Orthorhombic HfFe6Ga6 from first principles

The starting structure is Materials Project mp-1104438.

VASP relaxed the atoms and the lattice in PBE, with PBE PAW potentials (Fe_pv, Ga_d, Hf_pv), a 520 eV cutoff, Gaussian smearing of 0.1 eV and 6×6×6 k-points along the computed cell's own vectors. The spins are collinear and spin–orbit coupling is left out, so no moment has an orbital part. An atom's moment is the part within a sphere round it, so the atoms' moments needn't add up to the cell's. In a test, such moments on V to Ni lay typically 0.2 to 0.4 μB from measured ordered moments. In a test, a search of spin orders like the one below ended with antiparallel spins for three in four known antiferromagnets, and with parallel ones for seven in eight ferromagnets.

Computing times, on virtual CPUs of a shared server
Method | k-points | Work | Runs | Total CPU time
PBE (VASP) | 6×6×6 | 1 cell of 13 atoms, relaxed | 6 | 5.6 h
A total includes any relaxation, mostly from another method's geometry, and further runs for band edges, spin states, other properties or references, whose cells and meshes can differ.

The PBE formation energy is against the pure elements, each relaxed by the same method, and has no fitted corrections. In a test on known compounds, such values lay typically 0.05 eV per atom from measured enthalpies, and over 0.18 in one case of ten. It doesn't show whether the crystal is stable against other compounds.

Property | Method and value
Net spin moment of the 13-atom cell | PBE gives 10.75 μB
Formation energy | PBE gives −0.279 eV/atom
Volume | PBE gives 13.77 Å³ per atom

In PBE the state given has parallel spins, and no gap or one of under 0.1 eV. Its spins started with sizes of 3 μB on Fe. The crystal was first relaxed from a start with parallel spins, and two other patterns of signs were then tried at that geometry. The first state is the one given. The nearest other had antiparallel spins that cancel, and lay 19 meV per atom of Fe above it. An order that wasn't tried may lie lower. The relaxation kept the symmetry of the atoms and their starting spins. Any distortions of under 0.02 Å were then averaged out.

The crystal is orthorhombic, Immm (No. 71), with a = 4.979 Å, b = 8.396 Å, c = 8.564 Å. These and the sites are of the conventional cell, and the computed one has 13 atoms.

Element | Site | Position | Spin moment in PBE (μB)
Fe | 4h | 1/2, 0.2425, 0 | 1.90
Fe | 8k | 1/4, 1/4, 1/4 | 1.89
Ga | 4g | 0, 0.3312, 0 | −0.04
Ga | 4i | 0, 0, 0.3413 | −0.06
Ga | 4j | 1/2, 0, 0.1767 | −0.06
Hf | 2a | 0, 0, 0 | −0.15